Trigonal HfTa3C2O2 from first principles

This crystal was built from HfTa3C2N2 (P3m1; itself made from TaN by substitution) by replacing N by O.

Structure relaxed by PBE in the program VASP. Relaxed separately: the machine-learned potential MACE-MPA-0.

Computing times, on virtual CPUs of a shared server
Method | k-points | One run
PBE (VASP) | 14×14×3 | 4.6 min on 1 CPU
r2SCAN+rVV10 (VASP) | 14×14×3 | 5.8 min on 4 CPUs
MACE-MPA-0 | n/a | under 1 s on 1 CPU
One run is the wall time to compute the 8-atom cell from scratch, at fixed geometry with those k-points, plus any analysis of its bands, orbitals and charges, which differs between methods.

The density of states is a broadened average over interpolated bands, and can be 20% or more from the value at the Fermi level itself. The formation energy's elemental references include diamond-cubic C.

Property | Method and value
Formation energy (eV/atom) | PBE gives −1.020, MACE-MPA-0 gives −1.027
Volume per atom (Å³) | PBE gives 11.72, MACE-MPA-0 gives 11.57
Bulk modulus (GPa) | MACE-MPA-0 gives 220
Density of states at E_F (states/eV per atom) | PBE gives 0.39

It has no band gap in PBE, and the states at the Fermi level are mainly Ta d and Hf d.

At 0 K, MACE-MPA-0 finds no imaginary vibration in a supercell of 32 atoms.

The crystal is trigonal (P3m1). Its primitive cell in POSCAR format:
HfTa3C2O2
1.0
0 1.4941 -2.5878
0 1.4941 2.5878
12.1235 0 0
C O Hf Ta
2 2 1 3
Direct
0.6667 0.3333 0.3761
0.6667 0.3333 0.8695
0.3333 0.6667 0.1253
0.3333 0.6667 0.6241
0 0 0.9959
0 0 0.2582
0 0 0.4935
0 0 0.7574